Relaxed structures: Nb5MoC3B3

Hydrostatic pressure was applied to Nb5MoC3B3. The atoms and the lattice relaxed at each pressure.

Nb5MoC3B3 (P3m1), at 2.5 GPa, relaxed in r2SCAN (VASP):
{"group": "P3m1", "cell": {"a": 3.254, "c": 15.002}, "sites": [["B", "1a", 0, 0, 0.3355], ["B", "1a", 0, 0, 0.6812], ["B", "1a", 0, 0, 0.8177], ["C", "1a", 0, 0, 0.1661], ["C", "1a", 0, 0, 0.5056], ["C", "1a", 0, 0, 0.9939], ["Mo", "1b", "1/3", "2/3", 0.7497], ["Nb", "1b", "1/3", "2/3", 0.0815], ["Nb", "1b", "1/3", "2/3", 0.4221], ["Nb", "1c", "2/3", "1/3", 0.2481], ["Nb", "1c", "2/3", "1/3", 0.5832], ["Nb", "1c", "2/3", "1/3", 0.9153]]}

Nb5MoC3B3 (P3m1), at 2.5 GPa, relaxed in PBE (GPAW):
{"group": "P3m1", "cell": {"a": 3.256, "c": 14.961}, "sites": [["B", "1a", 0, 0, 0.3352], ["B", "1a", 0, 0, 0.6801], ["B", "1a", 0, 0, 0.8189], ["C", "1a", 0, 0, 0.1664], ["C", "1a", 0, 0, 0.5047], ["C", "1a", 0, 0, 0.9947], ["Mo", "1b", "1/3", "2/3", 0.7497], ["Nb", "1b", "1/3", "2/3", 0.0816], ["Nb", "1b", "1/3", "2/3", 0.4222], ["Nb", "1c", "2/3", "1/3", 0.2476], ["Nb", "1c", "2/3", "1/3", 0.5829], ["Nb", "1c", "2/3", "1/3", 0.916]]}

Nb5MoC3B3 (P3m1), at 5 GPa, relaxed in r2SCAN (VASP):
{"group": "P3m1", "cell": {"a": 3.244, "c": 14.964}, "sites": [["B", "1a", 0, 0, 0.3354], ["B", "1a", 0, 0, 0.6809], ["B", "1a", 0, 0, 0.8181], ["C", "1a", 0, 0, 0.1661], ["C", "1a", 0, 0, 0.5054], ["C", "1a", 0, 0, 0.9941], ["Mo", "1b", "1/3", "2/3", 0.7497], ["Nb", "1b", "1/3", "2/3", 0.0815], ["Nb", "1b", "1/3", "2/3", 0.422], ["Nb", "1c", "2/3", "1/3", 0.2482], ["Nb", "1c", "2/3", "1/3", 0.5833], ["Nb", "1c", "2/3", "1/3", 0.9153]]}

Nb5MoC3B3 (P3m1), at 5 GPa, relaxed in PBE (GPAW):
{"group": "P3m1", "cell": {"a": 3.246, "c": 14.922}, "sites": [["B", "1a", 0, 0, 0.3352], ["B", "1a", 0, 0, 0.6798], ["B", "1a", 0, 0, 0.8192], ["C", "1a", 0, 0, 0.1664], ["C", "1a", 0, 0, 0.5046], ["C", "1a", 0, 0, 0.9949], ["Mo", "1b", "1/3", "2/3", 0.7497], ["Nb", "1b", "1/3", "2/3", 0.0816], ["Nb", "1b", "1/3", "2/3", 0.4222], ["Nb", "1c", "2/3", "1/3", 0.2476], ["Nb", "1c", "2/3", "1/3", 0.583], ["Nb", "1c", "2/3", "1/3", 0.9159]]}

Nb5MoC3B3 (P3m1), at 7.5 GPa, relaxed in PBE (GPAW):
{"group": "P3m1", "cell": {"a": 3.236, "c": 14.885}, "sites": [["B", "1a", 0, 0, 0.3351], ["B", "1a", 0, 0, 0.6795], ["B", "1a", 0, 0, 0.8196], ["C", "1a", 0, 0, 0.1665], ["C", "1a", 0, 0, 0.5044], ["C", "1a", 0, 0, 0.995], ["Mo", "1b", "1/3", "2/3", 0.7497], ["Nb", "1b", "1/3", "2/3", 0.0816], ["Nb", "1b", "1/3", "2/3", 0.4221], ["Nb", "1c", "2/3", "1/3", 0.2476], ["Nb", "1c", "2/3", "1/3", 0.583], ["Nb", "1c", "2/3", "1/3", 0.9159]]}
